TiRu2Ga (P4/mmm)

TiRu2Ga was built from TiRu2Al (P4/mmm; itself made from RuAl by substitution) by replacing Al by Ga.

The geometry is from PBEsol (our DFT code, 420 eV cutoff) under symmetry constraints. Values from the machine-learned potential PET-OMat-S and PBE (GPAW) follow a separate relaxation.

Computing times, on virtual CPUs of a shared Intel Xeon (Granite Rapids) server
Method | k-points | One run
PBEsol (our DFT code) | 8×8×11 | 26 s on 1 CPU
PBE (GPAW) | 8×8×11 | not given
PET-OMat-S | n/a | under 1 s on 1 CPU
One run is the wall time to compute the 4-atom cell from scratch, at fixed geometry with those k-points, plus any analysis of its bands, orbitals and charges, which differs between methods.

The plasma energy is the unscreened one, from the bands' slopes on the Fermi surface, which was sampled on a fine grid of its own, and not on the k-mesh. It is not the plasmon's energy, which is shifted by transitions between bands. Among metals that have been measured, Drude fits to optical data mostly come within 10% of such values for simple and noble metals. They are up to about 40% lower for transition metals and their compounds, and lower still for strongly correlated ones. The mean over directions is a root mean square. The resistivity is only the part that phonons cause in a perfect, ordered crystal, by the Boltzmann equation with harmonic phonons and no thermal expansion. In tests, half of 39 compounds measured 1.2 to 2 times PBEsol's, in part from their defects. A third measured more, carbides often several times as much, and a few somewhat less. The mean over directions is the inverse of the mean conductivity, and is near a polycrystal's value.

Tetragonal, P4/mmm (No. 123), with a = 4.215 Å, c = 3.075 Å
Ga 1c (1/2, 1/2, 0)
Ti 1a (0, 0, 0)
Ru 2e (0, 1/2, 1/2)

Formation energy (eV/atom): PBEsol gives −0.611, PET-OMat-S gives −0.578, PBE gives −0.585
Volume per atom (Å³): PBEsol gives 13.65, PET-OMat-S gives 14.18, PBE gives 14.17
Resistivity from phonons at 300 K (mean over directions), in μΩ cm: PBEsol gives 13.5
Drude plasma energy (mean over directions), in eV: PBEsol gives 4.99

It has no band gap in PBEsol, and the states at the Fermi level are mainly Ru d.

At 0 K, PBEsol finds no imaginary vibration in a supercell of 108 atoms.